Crystal record: V6MoRu (P4/mmm)

The starting structure is a calculated one from the Open Quantum Materials Database.

r2SCAN: meta-GGA DFT (VASP), gave the structure
HSE06: hybrid DFT (VASP), at the r2SCAN geometry
PBEsol: plane-wave DFT (VASP), relaxed for itself
RPA@r2SCAN: random-phase approximation (VASP), at the r2SCAN geometry

Computing times, on virtual CPUs of a shared AMD EPYC server
Method | k-points | One run
r2SCAN (VASP) | 9×9×7 | not given
r2SCAN (GPAW) | 9×9×7 | 6.8 min on 8 CPUs
PBEsol (VASP) | 9×9×7 | not given
MS-PBEl (VASP) | 9×9×7 | not given
HSE06 (VASP) | 8×8×6 | not given
RPA@r2SCAN (VASP) | n/a | not given
One run is the wall time to compute the 8-atom cell from scratch, at fixed geometry with those k-points, plus any analysis of its bands, orbitals and charges, which differs between methods. HSE06 (VASP) takes its exact exchange from every second k-point along each axis. The RPA's time for a cell covers about twenty starts of its program, on the primitive cell and several k-meshes, which count as one run.

The RPA's numerical error is about 5 meV per atom in a crystal with a clear gap and 15 in one without, or at times three times that, so it doesn't resolve smaller differences. HSE06 tends to make a metal's bands too wide and its moments too large, so a GGA is often nearer to measurement. The density of states is a broadened average over interpolated bands, and can be 20% or more from the value at the Fermi level itself.

{"space_group": "P4/mmm (No. 123)", "abc_angstrom": [4.234, 4.234, 6.022], "angles": [90, 90, 90], "sites": [["V", "1a", 0, 0, 0], ["V", "1d", 0.5, 0.5, 0.5], ["V", "4i", 0, 0.5, 0.2474], ["Mo", "1b", 0, 0, 0.5], ["Ru", "1c", 0.5, 0.5, 0]]}

Formation energy (eV/atom): r2SCAN gives −0.211, PBEsol gives −0.191, RPA@r2SCAN gives −0.183
Volume per atom (Å³): r2SCAN gives 13.49, PBEsol gives 13.18
Density of states at E_F (states/eV per atom): r2SCAN gives 0.97, HSE06 gives 0.69, PBEsol gives 0.94

It has no band gap in r2SCAN, and the states at the Fermi level are mainly V d. It has none in HSE06 either.

At 0 K, the machine-learned potential SevenNet-0 finds no imaginary vibration in a supercell of 64 atoms.